Trigonal GeSc2STe3 from first principles

This crystal was built from GeSb2STe3 (R3m; itself made from GeSb2Te4 by substitution) by replacing Sb by Sc.

How was it computed?
The geometry is from r2SCAN+rVV10 (our DFT code, 500 eV cutoff) under symmetry constraints. Values from rVV10 (our DFT code) follow a separate relaxation.

Computing times, on virtual CPUs of a shared AMD EPYC server
Method | k-points | One run
r2SCAN+rVV10 (our DFT code) | 10×10×10 | 3 min on 1 CPU
rVV10 (our DFT code) | 10×10×10 | 1.7 min on 1 CPU
mBEEF (VASP) | 10×10×10 | not given
r2SCAN (our DFT code) | 10×10×10 | 2.3 min on 1 CPU
HSE06 (our DFT code) | 5×5×5 | 44 s on 4 CPUs
HISS+SOC (our DFT code) | 5×5×5 | 3.9 min on 12 CPUs
One run is the wall time to compute the 7-atom cell from scratch, at fixed geometry with those k-points, plus any analysis of its bands, orbitals and charges, which differs between methods.

The formation energy's elemental references include the S8 molecule. The density of states is a broadened average over interpolated bands, and can be 20% or more from the value at the Fermi level itself.

Where are the atoms?
data_GeSc2STe3
_symmetry_space_group_name_H-M 'R3m'
_symmetry_Int_Tables_number 160
_cell_length_a 3.934
_cell_length_b 3.934
_cell_length_c 40.971
_cell_angle_alpha 90
_cell_angle_beta 90
_cell_angle_gamma 120
loop_
_atom_site_label
_atom_site_fract_x
_atom_site_fract_y
_atom_site_fract_z
S1 0 0 0.7112
Ge1 0 0 0.5725
Sc1 0 0 0.4161
Sc2 0 0 0.008
Te1 0 0 0.8691
Te2 0 0 0.1235
Te3 0 0 0.2995

What is known of its stability?
At 0 K, r2SCAN+rVV10 finds no imaginary vibration at the zone centre.

What does the calculation predict?
Property | Method and value
Formation energy (eV/atom) | r2SCAN+rVV10 gives −1.180, rVV10 gives −1.038
Volume per atom (Å³) | r2SCAN+rVV10 gives 26.15, rVV10 gives 27.12
Density of states at E_F (states/eV per atom) | r2SCAN+rVV10 gives 0.24, rVV10 gives 0.27
Highest phonon at Γ (cm⁻¹) | r2SCAN+rVV10 gives 288, rVV10 gives 266

It has no band gap in r2SCAN+rVV10, and the states at the Fermi level are mainly Sc d and Te p.